Relaxed structures: Sc2Cr2CSi2

One point defect at a time was put into Sc2Cr2CSi2: Si-on-C antisite; Cr-on-Sc antisite. The perfect cell has 28 atoms. Its lattice was held, and the atoms relaxed.

A neutral Si-on-C antisite in Sc2Cr2CSi2 (C2/m), 28-atom cell, relaxed in r2SCAN:
{"group": "C2/m", "cell": {"a": 13.395, "b": 6.987, "c": 10.287, "beta": 124.48}, "sites": [["C", "2b", 0, 0.5, 0], ["C", "4h", 0, 0.2542, 0.5], ["Cr", "4i", 0.0364, 0.5, 0.2047], ["Cr", "4i", 0.0416, 0, 0.233], ["Cr", "8j", 0.038, 0.2569, 0.7032], ["Sc", "4i", 0.1412, 0, 0.5686], ["Sc", "4i", 0.1446, 0.5, 0.5718], ["Sc", "8j", 0.1524, 0.2693, 0.0767], ["Si", "2a", 0, 0, 0], ["Si", "4i", 0.165, 0, 0.8618], ["Si", "4i", 0.173, 0.5, 0.8652], ["Si", "8j", 0.1709, 0.2541, 0.3658]]}

A neutral Si-on-C antisite in Sc2Cr2CSi2 (C2/m), 28-atom cell, relaxed in PBEsol:
{"group": "C2/m", "cell": {"a": 13.284, "b": 6.906, "c": 10.252, "beta": 124.21}, "sites": [["C", "2b", 0, 0.5, 0], ["C", "4h", 0, 0.2543, 0.5], ["Cr", "4i", 0.0361, 0.5, 0.2041], ["Cr", "4i", 0.0417, 0, 0.233], ["Cr", "8j", 0.0378, 0.2577, 0.7028], ["Sc", "4i", 0.1406, 0, 0.568], ["Sc", "4i", 0.1445, 0.5, 0.5715], ["Sc", "8j", 0.1523, 0.2695, 0.0763], ["Si", "2a", 0, 0, 0], ["Si", "4i", 0.165, 0, 0.8617], ["Si", "4i", 0.1739, 0.5, 0.8658], ["Si", "8j", 0.1715, 0.2548, 0.3658]]}

A neutral Cr-on-Sc antisite in Sc2Cr2CSi2 (C2/m), 28-atom cell, spin-polarized, relaxed in r2SCAN (doubtful):
28
Lattice="0 -6.9873 0 3.7779 -3.4936 -5.5304 6.5093 3.4936 5.5039" pbc="T T T"
Sc 3.408 -8.741 -3.972
Sc 3.408 -5.234 -3.972
Si 2.701 -6.987 -1.905
Si 7.819 -5.231 -1.896
Si 2.696 -3.494 -1.888
Si 7.819 -1.756 -1.896
Sc 5.515 -6.987 -1.595
Cr 5.478 -3.494 -1.433
Cr 8.458 -6.987 -0.462
Cr 3.318 -5.226 -0.439
Cr 8.455 -3.494 -0.435
Cr 3.318 -1.761 -0.439
C 5.166 -5.21 -0.028
C 10.277 -3.494 -0.027
C 5.166 -1.777 -0.028
Cr 6.976 -5.226 0.394
Cr 1.83 -3.494 0.449
Cr 6.976 -1.761 0.394
Cr 1.839 0 0.369
Sc 4.802 0 1.528
Sc 4.772 -3.494 1.553
Si 7.608 0 1.847
Si 2.448 -5.298 1.9
Si 7.607 -3.494 1.861
Si 2.448 -1.689 1.9
Sc 6.859 -1.743 3.933
Sc 6.859 1.743 3.933
C 6.501 -3.494 5.486

A neutral Cr-on-Sc antisite in Sc2Cr2CSi2 (C2/m), 28-atom cell, spin-polarized, relaxed in PBEsol:
28
Lattice="0 -6.9061 0 3.7426 -3.453 -5.4873 6.5092 3.453 5.5025" pbc="T T T"
Sc 3.383 -8.638 -3.944
Sc 3.383 -5.174 -3.944
Si 2.684 -6.906 -1.875
Si 7.772 -5.148 -1.855
Si 2.713 -3.453 -1.857
Si 7.772 -1.758 -1.855
Sc 5.483 -6.906 -1.571
Cr 5.499 -3.453 -1.344
Cr 8.419 -6.906 -0.423
Cr 3.318 -5.169 -0.418
Cr 8.442 -3.453 -0.397
Cr 3.318 -1.737 -0.418
C 5.137 -5.126 -0.027
C 0.008 -3.453 0.007
C 5.137 -1.78 -0.027
Cr 6.943 -5.157 0.421
Cr 1.824 -3.453 0.445
Cr 6.943 -1.749 0.421
Cr 1.812 0 0.368
Sc 4.79 0 1.53
Sc 4.741 -3.453 1.58
Si 2.432 -5.251 1.891
Si 7.59 -3.453 1.883
Si 2.432 -1.655 1.891
Si 7.595 0 1.868
Sc 6.858 -1.721 3.935
Sc 6.858 1.721 3.935
C 6.497 -3.453 5.481
